Relaxed structures: TaVC

In TaVC, every Ta atom was replaced by Nb or Mo. Each began in the structure of TaVC, and the atoms and the lattice relaxed within its symmetry.

TaVC (P3m1), relaxed in optB86b-vdW (VASP):
{"group": "P3m1", "cell": {"a": 3.013, "c": 4.72}, "sites": [["C", "1a", 0, 0, 0.9844], ["Ta", "1b", "1/3", "2/3", 0.2614], ["V", "1c", "2/3", "1/3", 0.7542]]}

NbVC (P3m1), relaxed in optB86b-vdW (VASP):
{"group": "P3m1", "cell": {"a": 3.021, "c": 4.748}, "sites": [["C", "1a", 0, 0, 0.9812], ["Nb", "1b", "1/3", "2/3", 0.2619], ["V", "1c", "2/3", "1/3", 0.7568]]}

MoVC (P3m1), relaxed in optB86b-vdW (VASP):
{"group": "P3m1", "cell": {"a": 2.971, "c": 4.552}, "sites": [["C", "1a", 0, 0, 0.9891], ["Mo", "1b", "1/3", "2/3", 0.2583], ["V", "1c", "2/3", "1/3", 0.7526]]}

MoVC (P3m1), held on the lattice of TaVC, relaxed in PBEsol (our DFT code):
{"group": "P3m1", "cell": {"a": 2.995, "c": 4.699}, "sites": [["C", "1a", 0, 0, 0.9896], ["Mo", "1b", "1/3", "2/3", 0.2498], ["V", "1c", "2/3", "1/3", 0.7606]]}

MoVC (P3m1), held on the lattice of TaVC, relaxed in optB86b-vdW (VASP):
{"group": "P3m1", "cell": {"a": 3.013, "c": 4.72}, "sites": [["C", "1a", 0, 0, 0.99], ["Mo", "1b", "1/3", "2/3", 0.2516], ["V", "1c", "2/3", "1/3", 0.7584]]}
